CsRe2P2 (I4/mmm)

This crystal was modelled from CsMn2P2 (I4/mmm) by replacing Mn by Re.

Method
PBEsol: plane-wave DFT, gave the structure
PET-OMat-S: machine-learned potential, relaxed for itself
r2SCAN: meta-GGA DFT, relaxed for itself

Computing times, on virtual CPUs of a shared Intel Xeon (Granite Rapids) server
Method | k-points | One run
PBEsol | 9×9×9 | 46 s on 1 CPU
r2SCAN | 9×9×9 | 34 s on 1 CPU
PET-OMat-S | n/a | under 1 s on 1 CPU
One run is the wall time to compute the 5-atom cell from scratch, at fixed geometry with those k-points, plus any analysis of its bands, orbitals and charges, which differs between methods.

A machine-learned potential finds that this structure, once disturbed, distorts and gains at least 11 meV per atom. The formation energy's elemental references include orthorhombic P. The density of states is a broadened average over interpolated bands, and can be 20% or more from the value at the Fermi level itself.

Structure
{"space_group": "I4/mmm (No. 139)", "abc_angstrom": [3.795, 3.795, 15.156], "angles": [90, 90, 90], "sites": [["P", "4e", 0, 0, 0.3496], ["Re", "4d", 0, 0.5, 0.25], ["Cs", "2a", 0, 0, 0]]}

Stability
At 0 K, PBEsol finds it unstable against strain.

Properties
Property | Method and value
Formation energy (eV/atom) | PBEsol gives −0.245, PET-OMat-S gives −0.215
Volume per atom (Å³) | PBEsol gives 21.83, PET-OMat-S gives 23.20, r2SCAN gives 22.60
Density of states at E_F (states/eV per atom) | PBEsol gives 0.72, r2SCAN gives 0.65
Highest phonon at Γ (cm⁻¹) | PBEsol gives 399, PET-OMat-S gives 361, r2SCAN gives 409

It has no band gap in PBEsol, and the states at the Fermi level are mainly Re d.